Ti6N6TeS2 (P-31m)

This crystal was derived from Zr2N2Te (P-3m1) by replacing 66.7% of the Te by S in an ordered pattern, then replacing Zr by Ti.

Method
Our DFT code relaxed the cell in PBEsol, with our DFT code's soft PAW datasets, plane waves to 420 eV, Gaussian smearing of 0.1 eV. A copy was also relaxed with the hybrid HSE06 (our DFT code) and the machine-learned potential PET-MAD-S 1.6.

Computing times, on virtual CPUs of a shared AMD EPYC server
Method | k-points | One run
PBEsol (our DFT code) | 6×6×5 | 29 s on 1 CPU
r2SCAN (our DFT code) | 6×6×5 | 30 s on 1 CPU
mBEEF (VASP) | 6×6×5 | not given
HSEsol (VASP) | 3×3×3 | not given
HSE06 (our DFT code) | 6×6×5 | 46 s on 6 CPUs
PET-MAD-S 1.6 | n/a | under 1 s on 1 CPU
One run is the wall time to compute the 15-atom cell from scratch, at fixed geometry with those k-points, plus any analysis of its bands, orbitals and charges, which differs between methods.

A machine-learned potential finds that this structure, once disturbed, distorts and gains at least 10 meV per atom. The formation energy's elemental references include the S8 molecule. HSE06 tends to make a metal's bands too wide and its moments too large, so a GGA is often nearer to measurement. The density of states is a broadened average over interpolated bands, and can be 20% or more from the value at the Fermi level itself.

Structure
The crystal is trigonal (P-31m). Its primitive cell in fractional coordinates:
a, b, c = 5.864, 5.864, 6.33 Å; α, β, γ = 90°, 90°, 120°
N 0.3325 0 0.6336
N 0.6675 0.6675 0.6336
N 0 0.3325 0.6336
N 0 0.6675 0.3664
N 0.3325 0.3325 0.3664
N 0.6675 0 0.3664
Ti 0.3388 0 0.3134
Ti 0.6612 0.6612 0.3134
Ti 0 0.3388 0.3134
Ti 0 0.6612 0.6866
Ti 0.3388 0.3388 0.6866
Ti 0.6612 0 0.6866
Te 0 0 0
S 0.3333 0.6667 0
S 0.6667 0.3333 0

Properties
Property | PBEsol | HSE06 | PET-MAD-S 1.6
Formation energy (eV/atom) | −1.376 | −1.373 | −1.500
Volume per atom (Å³) | 12.57 | 12.65 | 12.89
Bulk modulus (GPa) | 163 | 172 | 167
Density of states within 0.4 eV of E_F (states/eV per atom) | 0.18 | 0.06 | n/a
Shear modulus (GPa) | 69 | 83 | 77

It has no band gap in PBEsol. It has none in HSE06 either.

Stability
At 0 K, PBEsol finds it unstable, with imaginary vibration at the zone centre (down to 101i cm⁻¹).